Relaxed structures from a DFT study of Mo on In's site in In2O3 (Ia-3); C2-symmetric In site

They can include metastable forms, forms that only their symmetry keeps from distorting, and reference structures, such as a clean host or a free molecule. Many lattices were held, and may come from another functional.

A supercell with the defect (31 In, 1 Mo and 48 O atoms, charge +3), relaxed in r2SCAN:
80
Lattice="0 0 -10.1756 0 10.1756 0 10.1756 0 0" pbc="T T T"
In 5.145 10.114 -10.174
O 6.507 3.73 -9.18
O 1.419 6.52 -9.17
O 8.824 8.825 -9.189
O 3.425 1.145 -8.957
O 6.048 6.509 -8.871
O 9.193 1.417 -8.845
O 0.961 3.712 -8.839
O 8.815 6.045 -8.755
O 4.044 8.808 -8.779
O 6.373 0.97 -8.738
O 3.735 4.013 -8.737
O 1.463 9.334 -8.597
In 5.125 2.561 -7.915
In 10.11 7.564 -7.925
Mo 2.796 0 -7.632
In 7.976 0 -7.632
In 2.216 5.088 -7.632
In 7.278 5.088 -7.632
In 10.111 2.612 -7.338
In 5.124 7.615 -7.349
O 1.464 0.842 -6.664
O 4.044 1.367 -6.486
O 8.815 4.131 -6.509
O 3.735 6.162 -6.527
O 6.373 9.206 -6.525
O 6.047 3.666 -6.391
O 0.961 6.463 -6.424
O 9.193 8.759 -6.418
O 3.426 9.031 -6.307
O 8.825 1.351 -6.074
O 1.42 3.656 -6.093
O 6.508 6.446 -6.083
In 5.146 0.062 -5.089
In 7.653 2.901 -5.073
In 5.108 5.128 -5.065
In 10.168 5.065 -5.069
In 2.494 7.257 -5.08
In 7.622 7.955 -5.068
In 2.577 2.247 -5.036
In 10.136 10.161 -5.034
O 6.549 1.36 -4.113
O 3.683 3.778 -4.106
O 8.75 6.425 -4.114
O 1.455 8.835 -4.126
O 1.002 1.41 -3.786
O 4.096 6.561 -3.771
O 6.036 8.77 -3.768
O 3.772 0.972 -3.695
O 9.217 3.649 -3.747
O 6.435 4.125 -3.652
O 1.334 6.049 -3.656
O 8.832 9.183 -3.635
In 5.117 2.564 -2.87
In 0.005 7.621 -2.873
In 2.24 0 -2.544
In 7.291 0 -2.544
In 2.883 5.088 -2.544
In 7.983 5.088 -2.544
In 0.005 2.554 -2.215
In 5.116 7.612 -2.217
O 8.832 0.993 -1.452
O 1.334 4.126 -1.432
O 6.436 6.051 -1.435
O 3.772 9.204 -1.394
O 6.037 1.405 -1.32
O 4.095 3.615 -1.317
O 9.217 6.527 -1.34
O 1.002 8.765 -1.301
O 1.456 1.34 -0.962
O 8.75 3.751 -0.974
O 3.684 6.398 -0.982
O 6.549 8.816 -0.974
In 10.136 0.015 -0.053
In 2.577 7.928 -0.052
In 7.622 2.221 -0.02
In 2.494 2.919 -0.008
In 5.108 5.048 -0.023
In 10.169 5.111 -0.019
In 7.653 7.274 -0.015

A supercell with the defect (63 In, 1 Mo and 96 O atoms, charge +3), relaxed in r2SCAN:
160
Lattice="-10.1756 -10.1756 0 -10.1756 0 -10.1756 0 -10.1756 -10.1756" pbc="T T T"
O -11.523 -11.534 -19.373
O -14.305 -13.855 -19.013
O -16.621 -16.366 -18.926
In -13.071 -15.268 -17.801
In -12.371 -10.176 -17.808
In -15.273 -12.721 -17.473
In -10.244 -7.567 -17.502
O -8.71 -9.33 -16.848
O -16.312 -18.98 -16.665
O -16.609 -14.322 -16.704
O -13.903 -11.152 -16.691
O -14.299 -16.703 -16.572
O -11.126 -11.585 -16.603
O -18.946 -16.701 -16.261
O -13.841 -13.92 -16.245
O -11.523 -8.817 -16.242
In -15.214 -20.29 -15.253
In -12.701 -17.456 -15.254
In -17.815 -13.065 -15.268
In -12.731 -12.387 -15.258
In -10.182 -5.091 -15.252
In -15.252 -15.242 -15.249
In -10.213 -10.192 -15.219
In -7.606 -7.934 -15.212
O -13.826 -18.989 -14.282
O -16.672 -16.596 -14.282
O -11.601 -13.921 -14.298
O -8.717 -11.51 -14.332
O -13.824 -8.833 -14.298
O -9.187 -8.761 -13.981
O -11.146 -16.691 -13.918
O -16.245 -13.833 -13.924
O -14.292 -11.596 -13.922
O -6.42 -9.21 -13.874
O -11.142 -6.525 -13.925
O -13.915 -16.227 -13.833
O -19.011 -14.299 -13.84
O -8.846 -14.298 -13.829
O -11.519 -11.163 -13.825
In -10.179 -12.731 -13.056
In -15.24 -17.786 -13.041
In -17.47 -15.263 -12.72
In -12.373 -15.263 -12.72
In -13.066 -10.173 -12.727
In -7.96 -10.183 -12.716
In -2.891 -10.179 -12.712
In -12.38 -5.088 -12.72
In -10.179 -17.796 -12.382
In -15.24 -12.741 -12.398
In -5.091 -12.719 -12.37
In -10.178 -7.63 -12.385
O -11.519 -19.364 -11.614
O -8.846 -16.229 -11.61
O -13.915 -14.3 -11.606
O -16.596 -11.141 -11.565
O -6.425 -11.15 -11.603
O -11.53 -9.198 -11.615
O -8.835 -6.053 -11.6
O -11.147 -13.836 -11.521
O -19.363 -11.589 -11.459
O -9.2 -11.597 -11.538
O -14.325 -8.762 -11.497
O -4.117 -8.755 -11.517
O -6.069 -6.519 -11.515
O -11.143 -3.651 -11.514
O -16.672 -13.931 -11.157
O -13.825 -11.538 -11.157
O -8.758 -8.826 -11.177
O -11.61 -6.426 -11.155
O -11.601 -16.607 -11.141
O -6.516 -13.941 -11.147
O -3.649 -11.517 -11.142
In -10.213 -20.335 -10.221
In -7.683 -17.432 -10.19
In -15.252 -15.285 -10.19
In -10.185 -15.243 -10.182
In -12.701 -13.071 -10.186
In -17.782 -12.417 -10.227
In -7.634 -12.38 -10.174
In -15.214 -10.237 -10.185
In -10.188 -10.177 -10.184
In -5.091 -10.173 -10.165
In -12.727 -7.965 -10.191
In -2.555 -7.964 -10.181
In -7.639 -7.286 -10.171
In -15.263 -5.107 -10.183
In -10.182 -5.085 -10.187
In -12.726 -2.892 -10.181
O -8.74 -13.927 -9.198
O -11.623 -11.509 -9.198
O -6.518 -8.821 -9.201
O -13.847 -6.445 -9.19
O -3.665 -6.431 -9.195
O -8.77 -3.65 -9.179
O -16.925 -9.041 -8.961
O -14.3 -13.823 -8.867
O -9.22 -16.673 -8.837
O -6.066 -11.597 -8.834
O -16.312 -11.547 -8.774
O -8.849 -11.147 -8.756
O -0.951 -8.767 -8.836
O -11.187 -8.744 -8.839
O -9.209 -6.481 -8.834
O -11.54 -4.133 -8.759
O -11.524 -14.288 -8.744
O -14.006 -9.21 -8.741
O -3.728 -9.2 -8.748
O -6.433 -6.03 -8.735
O -8.71 -0.847 -8.593
In -10.182 -12.719 -7.965
In -5.097 -7.63 -7.965
In -15.226 -7.614 -7.923
In -10.244 -2.609 -7.938
In -7.973 -15.275 -7.634
Mo -17.55 -10.176 -7.632
In -12.391 -10.176 -7.632
In -7.302 -10.176 -7.632
In -7.973 -5.076 -7.629
In -2.896 -5.083 -7.639
In -10.181 -7.632 -7.299
In -5.051 -2.562 -7.34
O -14.007 -11.141 -6.524
O -8.849 -9.204 -6.508
O -11.523 -6.064 -6.519
O -1.364 -6.042 -6.505
O -6.446 -3.985 -6.513
O -9.209 -13.87 -6.429
O -11.187 -11.608 -6.425
O -6.066 -8.755 -6.429
O -4.129 -6.496 -6.426
O -9.22 -3.678 -6.427
O -6.751 -1.135 -6.303
O -6.518 -11.531 -6.062
O -11.623 -8.842 -6.065
O -8.74 -6.424 -6.066
O -3.671 -3.73 -6.074
In -12.727 -12.386 -5.073
In -10.188 -10.175 -5.08
In -5.091 -10.179 -5.098
In -7.634 -7.972 -5.089
In -2.55 -7.283 -5.082
In -10.184 -5.108 -5.082
In -5.087 -5.069 -5.08
In -7.683 -2.92 -5.073
O -8.758 -11.525 -4.087
O -6.516 -6.411 -4.116
O -1.435 -3.75 -4.109
O -6.078 -3.623 -3.765
O -4.149 -1.413 -3.766
O -6.425 -9.202 -3.66
O -9.201 -8.753 -3.725
O -3.752 -6.057 -3.657
O -11.53 -11.153 -3.648
In -10.178 -12.721 -2.879
In -5.091 -7.633 -2.894
In -7.96 -10.168 -2.547
In -7.292 -5.088 -2.544
O -3.752 -4.118 -1.431
O -6.078 -6.553 -1.323
O -8.717 -8.842 -0.932

A supercell with the defect (31 In, 1 Mo and 48 O atoms, charge +3), relaxed in HSE06:
80
Lattice="0 0 -10.1514 0 10.1514 0 10.1514 0 0" pbc="T T T"
In 5.131 10.079 -10.15
O 6.479 3.719 -9.156
O 8.8 8.804 -9.165
O 1.405 6.507 -9.148
O 3.401 1.131 -8.914
O 6.027 6.49 -8.85
O 9.159 1.414 -8.825
O 0.948 3.708 -8.818
O 4.029 8.781 -8.77
O 6.347 0.968 -8.716
O 3.713 3.997 -8.717
O 8.782 6.031 -8.735
O 1.462 9.31 -8.564
In 5.103 2.554 -7.89
In 10.073 7.539 -7.906
Mo 2.767 0 -7.613
In 7.951 0 -7.614
In 2.199 5.076 -7.614
In 7.248 5.076 -7.614
In 10.073 2.613 -7.321
In 5.102 7.597 -7.338
O 1.463 0.842 -6.661
O 4.029 1.369 -6.459
O 8.782 4.121 -6.492
O 3.714 6.154 -6.511
O 6.347 9.183 -6.511
O 6.027 3.661 -6.376
O 0.948 6.443 -6.409
O 9.159 8.738 -6.403
O 3.402 9.02 -6.314
O 8.801 1.347 -6.062
O 1.405 3.645 -6.08
O 6.48 6.432 -6.071
In 5.131 0.072 -5.078
In 7.626 2.897 -5.06
In 5.088 5.118 -5.052
In 10.134 5.052 -5.056
In 2.475 7.234 -5.067
In 7.593 7.936 -5.057
In 2.569 2.245 -5.022
In 10.099 10.134 -5.016
O 6.529 1.36 -4.1
O 3.668 3.772 -4.092
O 8.72 6.411 -4.102
O 1.442 8.811 -4.114
O 0.996 1.404 -3.781
O 4.075 6.546 -3.764
O 6.015 8.753 -3.761
O 3.757 0.974 -3.682
O 9.185 3.641 -3.739
O 6.411 4.113 -3.643
O 1.321 6.035 -3.647
O 8.801 9.158 -3.626
In 5.096 2.558 -2.861
In 10.148 7.602 -2.865
In 2.229 0 -2.538
In 7.263 0 -2.538
In 2.869 5.076 -2.538
In 7.954 5.076 -2.538
In 10.148 2.549 -2.211
In 5.096 7.594 -2.215
O 8.802 0.994 -1.45
O 1.321 4.116 -1.429
O 6.411 6.038 -1.432
O 3.757 9.178 -1.395
O 6.015 1.398 -1.315
O 4.075 3.606 -1.312
O 9.185 6.511 -1.337
O 0.995 8.747 -1.295
O 1.443 1.34 -0.961
O 8.72 3.741 -0.974
O 3.668 6.38 -0.985
O 6.528 8.791 -0.975
In 10.099 0.018 -0.06
In 2.569 7.906 -0.054
In 7.593 2.216 -0.019
In 2.474 2.917 -0.009
In 5.088 5.034 -0.023
In 10.134 5.099 -0.02
In 7.626 7.254 -0.016

A supercell with the defect (31 In, 1 Mo and 48 O atoms, charge +3), relaxed in PBEsol:
80
Lattice="0 0 -10.1698 0 10.1698 0 10.1698 0 0" pbc="T T T"
In 5.134 10.105 -10.165
O 6.492 3.726 -9.173
O 1.409 6.516 -9.164
O 8.809 8.82 -9.183
O 3.41 1.14 -8.948
O 6.04 6.5 -8.866
O 9.178 1.413 -8.84
O 0.953 3.712 -8.833
O 8.802 6.043 -8.752
O 4.03 8.805 -8.773
O 6.362 0.972 -8.734
O 3.725 4.009 -8.734
O 1.45 9.326 -8.591
In 5.112 2.559 -7.908
In 10.097 7.562 -7.923
Mo 2.779 0 -7.627
In 7.964 0 -7.627
In 2.205 5.085 -7.628
In 7.264 5.085 -7.627
In 10.097 2.608 -7.331
In 5.112 7.611 -7.348
O 1.451 0.844 -6.66
O 4.03 1.364 -6.484
O 8.802 4.127 -6.504
O 3.725 6.161 -6.521
O 6.361 9.198 -6.52
O 6.038 3.669 -6.388
O 0.953 6.456 -6.422
O 9.177 8.757 -6.415
O 3.411 9.029 -6.308
O 8.81 1.35 -6.072
O 1.41 3.654 -6.09
O 6.493 6.444 -6.081
In 5.134 0.064 -5.09
In 7.639 2.902 -5.07
In 5.097 5.127 -5.062
In 10.155 5.061 -5.066
In 2.484 7.254 -5.078
In 7.608 7.953 -5.066
In 2.57 2.244 -5.035
In 10.122 10.157 -5.032
O 6.535 1.36 -4.109
O 3.676 3.776 -4.102
O 8.739 6.422 -4.112
O 1.443 8.83 -4.122
O 0.995 1.408 -3.782
O 4.083 6.556 -3.768
O 6.024 8.767 -3.766
O 3.761 0.972 -3.694
O 9.202 3.649 -3.744
O 6.423 4.123 -3.652
O 1.325 6.047 -3.656
O 8.818 9.178 -3.635
In 5.105 2.562 -2.871
In 10.166 7.617 -2.875
In 2.229 0 -2.542
In 7.274 0 -2.542
In 2.875 5.085 -2.543
In 7.971 5.085 -2.543
In 10.166 2.552 -2.211
In 5.104 7.608 -2.214
O 8.817 0.993 -1.449
O 1.325 4.123 -1.429
O 6.424 6.047 -1.433
O 3.761 9.198 -1.392
O 6.024 1.402 -1.319
O 4.082 3.615 -1.318
O 9.202 6.522 -1.341
O 0.995 8.761 -1.302
O 1.444 1.339 -0.962
O 8.739 3.748 -0.974
O 3.677 6.394 -0.984
O 6.534 8.809 -0.975
In 10.122 0.013 -0.053
In 2.57 7.925 -0.051
In 7.609 2.217 -0.019
In 2.484 2.916 -0.007
In 5.097 5.042 -0.023
In 10.155 5.109 -0.019
In 7.639 7.268 -0.015
